Relaxed structures: CdSnO3

In CdSnO3, a fraction x of the Sn atoms was replaced by Si. Every composition used one cell of 10 atoms with 2 of these sites, and the atoms and the lattice relaxed.

CdSnO3 (R32), relaxed in PBE (VASP):
{"group": "R32", "cell": {"a": 5.652, "c": 14.628}, "sites": [["Cd", "6c", 0, 0, 0.113], ["O", "9d", 0, 0.3347, 0], ["O", "9e", 0, 0.7289, 0.5], ["Sn", "6c", 0, 0, 0.3963]]}

CdSiO3 (R32), relaxed in PBE (VASP):
{"group": "R32", "cell": {"a": 5.297, "c": 13.051}, "sites": [["Cd", "6c", 0, 0, 0.1134], ["O", "9d", 0, 0.3864, 0], ["O", "9e", 0, 0.7524, 0.5], ["Si", "6c", 0, 0, 0.3996]]}
